Relaxed structures: PdCu4Al4Sn

Biaxial strain was applied to PdCu4Al4Sn in the (001) plane. Positive strain is tensile. Indices refer to the conventional cell of the ordered crystal (Cm). The atoms and the rest of the lattice relaxed, so that the only stress is the imposed one.

PdCu4Al4Sn (Cm), +0.5% biaxial strain in the (001) plane, relaxed in PBEsol (GPAW):
{"group": "Cm", "cell": {"a": 12.319, "b": 4.178, "c": 7.003, "beta": 124.3}, "sites": [["Al", "2a", 0.1318, 0.5, 0.2525], ["Al", "2a", 0.152, 0, 0.8482], ["Al", "2a", 0.3379, 0.5, 0.1456], ["Al", "2a", 0.5, 0, 0.4831], ["Cu", "2a", 0.101, 0, 0.4414], ["Cu", "2a", 0.2352, 0.5, 0.7272], ["Cu", "2a", 0.4065, 0.5, 0.5571], ["Cu", "2a", 0.4983, 0.5, 0.0121], ["Pd", "2a", 0.2593, 0, 0.271], ["Sn", "2a", 0.3781, 0, 0.762]]}

PdCu4Al4Sn (Cm), +1% biaxial strain in the (001) plane, relaxed in PBEsol (GPAW):
{"group": "Cm", "cell": {"a": 12.275, "b": 4.199, "c": 6.992, "beta": 123.85}, "sites": [["Al", "2a", 0.1318, 0.5, 0.2521], ["Al", "2a", 0.1522, 0, 0.8486], ["Al", "2a", 0.3376, 0.5, 0.1454], ["Al", "2a", 0.4999, 0, 0.4828], ["Cu", "2a", 0.1005, 0, 0.4412], ["Cu", "2a", 0.2353, 0.5, 0.7272], ["Cu", "2a", 0.4065, 0.5, 0.5568], ["Cu", "2a", 0.4983, 0.5, 0.0118], ["Pd", "2a", 0.2592, 0, 0.2712], ["Sn", "2a", 0.3786, 0, 0.7628]]}

PdCu4Al4Sn (Cm), +1.5% biaxial strain in the (001) plane, relaxed in PBEsol (GPAW):
{"group": "Cm", "cell": {"a": 12.236, "b": 4.22, "c": 6.981, "beta": 123.41}, "sites": [["Al", "2a", 0.1318, 0.5, 0.2518], ["Al", "2a", 0.1524, 0, 0.8489], ["Al", "2a", 0.3374, 0.5, 0.1453], ["Al", "2a", 0.4999, 0, 0.4826], ["Cu", "2a", 0.0999, 0, 0.441], ["Cu", "2a", 0.2355, 0.5, 0.7272], ["Cu", "2a", 0.4066, 0.5, 0.5566], ["Cu", "2a", 0.4984, 0.5, 0.0116], ["Pd", "2a", 0.2591, 0, 0.2714], ["Sn", "2a", 0.3791, 0, 0.7637]]}

PdCu4Al4Sn (Cm), +1.5% biaxial strain in the (001) plane, other dimensions held, relaxed in PBEsol (GPAW):
{"group": "Cm", "cell": {"a": 12.393, "b": 4.22, "c": 7.052, "beta": 124.1}, "sites": [["Al", "2a", 0.1328, 0.5, 0.2537], ["Al", "2a", 0.1521, 0, 0.8486], ["Al", "2a", 0.3376, 0.5, 0.1458], ["Al", "2a", 0.4997, 0, 0.4823], ["Cu", "2a", 0.1005, 0, 0.4409], ["Cu", "2a", 0.235, 0.5, 0.7282], ["Cu", "2a", 0.407, 0.5, 0.5567], ["Cu", "2a", 0.4983, 0.5, 0.0119], ["Pd", "2a", 0.2592, 0, 0.2707], ["Sn", "2a", 0.3778, 0, 0.7612]]}
